Crystal record: Li4In3Ga (P4/mmm)

Li4In3Ga was built from Mg4In3Ga (P4/mmm) by replacing Mg by Li.

Structure relaxed by r2SCAN in our DFT code. Relaxed separately: PBEsol (our DFT code) and the machine-learned potential PET-OMat-S.

Computing times, on virtual CPUs of a shared AMD EPYC server
Method | k-points | One run
r2SCAN (our DFT code) | 12×12×2 | 42 s on 1 CPU
r2SCAN (GPAW) | 12×12×2 | not given
PBEsol (our DFT code) | 12×12×2 | 28 s on 1 CPU
r2SCAN+rVV10 (VASP) | 12×12×2 | not given
HSE06 (our DFT code) | 10×10×2 | 44 s on 4 CPUs
HSE03 (our DFT code) | 10×10×2 | 38 s on 4 CPUs
PET-OMat-S | n/a | under 1 s on 1 CPU
One run is the wall time to compute the 8-atom cell from scratch, at fixed geometry with those k-points, plus any analysis of its bands, orbitals and charges, which differs between methods.

A machine-learned potential finds that this structure, once disturbed, distorts and gains at least 5 meV per atom. The density of states is a broadened average over interpolated bands, and can be 20% or more from the value at the Fermi level itself.

The crystal is tetragonal (P4/mmm). Its primitive cell in POSCAR format:
Li4In3Ga
1.0
3.1874 0 0
0 3.1874 0
0 0 14.3504
Li Ga In
4 1 3
Direct
0 0 0.1314
0 0 0.8686
0 0 0.3922
0 0 0.6078
0.5 0.5 0.5
0.5 0.5 0
0.5 0.5 0.2622
0.5 0.5 0.7378

Property | Method and value
Formation energy (eV/atom) | r2SCAN gives −0.314, PBEsol gives −0.294, PET-OMat-S gives −0.295
Volume per atom (Å³) | r2SCAN gives 18.22, PBEsol gives 17.78, PET-OMat-S gives 18.70
Bulk modulus (GPa) | PBEsol gives 32, PET-OMat-S gives 31
Density of states at E_F (states/eV per atom) | r2SCAN gives 0.26, PBEsol gives 0.28
Highest phonon at Γ (cm⁻¹) | PBEsol gives 331, PET-OMat-S gives 324

It has no band gap in r2SCAN. It has none in HSE06 or HSE03 either. With 16×16×3 k-points in place of 12×12×2, r2SCAN gives a density of states at E_F of 0.30 states/eV per atom.

At 0 K, PBEsol finds no imaginary vibration at the zone centre, though PET-OMat-S finds it unstable, with imaginary vibration in a supercell of 32 atoms (down to 47i cm⁻¹).